Crystal record: ScTiH4 (R-3m)

The starting structure is that of TiH2 (Fm-3m), with half of the Ti replaced by Sc in one ordered arrangement.

How was it computed?
ABINIT relaxed the cell in PBEsol, with PseudoDojo v0.4.1 norm-conserving pseudopotentials, a 42 Ha cutoff and 0.1 eV Gaussian smearing. A copy was also relaxed with the machine-learned potential PET-MAD-S 1.6.

Computing times, on virtual CPUs of a shared server
Method | k-points | One run
PBEsol (ABINIT) | 13×13×13 | 3.6 min on 16 CPUs
r2SCAN (VASP) | 13×13×13 | not given
PET-MAD-S 1.6 | n/a | under 1 s on 1 CPU
One run is the wall time to compute the 6-atom cell from scratch, at fixed geometry with those k-points, plus any analysis of its bands, orbitals and charges, which differs between methods.

The density of states is a broadened average over interpolated bands, and can be 20% or more from the value at the Fermi level itself.

Where are the atoms?
The crystal is trigonal (R-3m). Its primitive cell in POSCAR format:
ScTiH4
1.0
1.6063 -2.7822 0
-1.6063 -2.7822 0
0 1.8548 -5.2386
H Sc Ti
4 1 1
Direct
0.6198 0.6198 0.8593
0.8697 0.8697 0.6092
0.1303 0.1303 0.3908
0.3802 0.3802 0.1407
0 0 0
0.5 0.5 0.5

What does the calculation predict?
Property | PBEsol | PET-MAD-S 1.6
Formation energy (eV/atom) | −0.663 | −0.603
Volume per atom (Å³) | 7.80 | 8.04
Bulk modulus (GPa) | n/a | 108
Density of states at E_F (states/eV per atom) | 0.33 | n/a

It has no band gap in PBEsol, and the states at the Fermi level are mainly Ti d and Sc d.

What is known of its stability?
At 0 K, PET-MAD-S 1.6 finds no imaginary vibration in a supercell of 24 atoms.